Relaxed structures: ZrTiIr4

Hydrostatic pressure was applied to ZrTiIr4. The atoms and the lattice relaxed at each pressure.

ZrTiIr4 (F-43m), at 5 GPa, relaxed in PBEsol (VASP):
{"group": "F-43m", "cell": {"a": 7.236}, "sites": [["Ir", "16e", 0.1247, 0.1247, 0.6247], ["Ti", "4c", 0.25, 0.25, 0.25], ["Zr", "4a", 0, 0, 0]]}

ZrTiIr4 (F-43m), at 10 GPa, relaxed in PBEsol (VASP):
{"group": "F-43m", "cell": {"a": 7.197}, "sites": [["Ir", "16e", 0.1247, 0.1247, 0.6247], ["Ti", "4c", 0.25, 0.25, 0.25], ["Zr", "4a", 0, 0, 0]]}

ZrTiIr4 (F-43m), at 15 GPa, relaxed in PBEsol (VASP):
{"group": "F-43m", "cell": {"a": 7.161}, "sites": [["Ir", "16e", 0.1248, 0.1248, 0.6248], ["Ti", "4c", 0.25, 0.25, 0.25], ["Zr", "4a", 0, 0, 0]]}

ZrTiIr4 (F-43m), at 20 GPa, relaxed in PBEsol (VASP):
{"group": "F-43m", "cell": {"a": 7.127}, "sites": [["Ir", "16e", 0.1248, 0.1248, 0.6248], ["Ti", "4c", 0.25, 0.25, 0.25], ["Zr", "4a", 0, 0, 0]]}
